CsN3 (R-3m)

This crystal was built from NaN3 (R3m) by replacing Na by Cs.

We optimised the atoms and lattice with plane-wave HSE06 in VASP, keeping the symmetry. We then ran G0W0@HSE06 (VASP) on the result. For comparison we relaxed it with r2SCAN (VASP) and the machine-learned potential PET-OMat-S.

Computing times, on virtual CPUs of a shared Intel Xeon server
Method | k-points | One run
HSE06 (VASP) | 5×5×5 | 9.2 min on 2 CPUs
r2SCAN (VASP) | 9×9×9 | 2.2 min on 1 CPU
TPSS (VASP) | 9×9×9 | 3.4 min on 1 CPU
SCAN+rVV10 (VASP) | 9×9×9 | 3.3 min on 1 CPU
HSEsol (VASP) | 3×3×3 | 1.7 min on 1 CPU
G0W0@HSE06 (VASP) | 4×4×4 | 10 min on 16 CPUs
G0W0+BSE (VASP) | 7×7×7 | 23 min on 16 CPUs
PET-OMat-S | n/a | under 1 s on 1 CPU
One run is the wall time to compute the 4-atom cell from scratch, at fixed geometry with those k-points, plus any analysis of its bands, orbitals and charges, which differs between methods. Semilocal runs correct the energies, forces and stresses of HSE06 (VASP) and HSEsol (VASP) for a coarse k-mesh, and a single run's time leaves them out. The time of a method with +BSE in its name includes its semilocal bands and screening, but not the run whose gap it borrows.

The G0W0@HSE06 gap is rough, as its basis and k-mesh aren't fully converged.

{"space_group": "R-3m (No. 166, hexagonal axes)", "abc_angstrom": [4.793, 4.793, 16.995], "angles": [90, 90, 120], "sites": [["N", "6c", 0, 0, 0.0691], ["N", "3a", 0, 0, 0], ["Cs", "3b", 0, 0, 0.5]]}

Cs has 6 N at 3.23 Å.

Band gap (eV): HSE06 gives 4.90, G0W0@HSE06 gives 6.67, r2SCAN gives 4.27
Formation energy (eV/atom): HSE06 gives −0.108, r2SCAN gives −0.208, PET-OMat-S gives −0.247
Volume per atom (Å³): HSE06 gives 28.17, r2SCAN gives 27.80, PET-OMat-S gives 28.72
Harmonic-mean electron mass (m_e): r2SCAN gives 0.819
Highest TO phonon at Γ (cm⁻¹): PET-OMat-S gives 2133

In HSE06 the gap is indirect; the conduction edge is mainly N s and Cs s. Local-orbital LDA in the program SIESTA disagrees on the formation energy, giving −0.588 eV/atom. LDA in the program GPAW disagrees on the volume per atom, giving 24.77 Å³. Excitons were added by the Bethe-Salpeter equation (G0W0+BSE, in VASP), on PBEsol bands moved rigidly to the gap of G0W0@HSE06. In tests, such excitons' binding energies lay up to 35% above those of published calculations. The ions are held still. In a polar crystal their screening weakens the real binding, at times severalfold if it is well under 1 eV. The equation's k-mesh and limited bands can put its refractive index 5% off, or 10% near the absorption edge. Too narrow a borrowed gap puts the excitons too low by as much, and an index too high. In G0W0+BSE, the lowest direct exciton's binding energy is 3.51 eV, the lowest bright exciton's energy is 5.69 eV and the mean refractive index at 589 nm is 1.55. The binding energy counts from the smallest direct gap, and that exciton is dark or weak.

A sample of this composition has been made, with a cell that fits I4/mcm (Hou et al., 2011).

At 0 K, PBEsol in the program Quantum ESPRESSO finds no imaginary vibration at the zone centre, though PET-OMat-S finds almost no stiffness against one strain.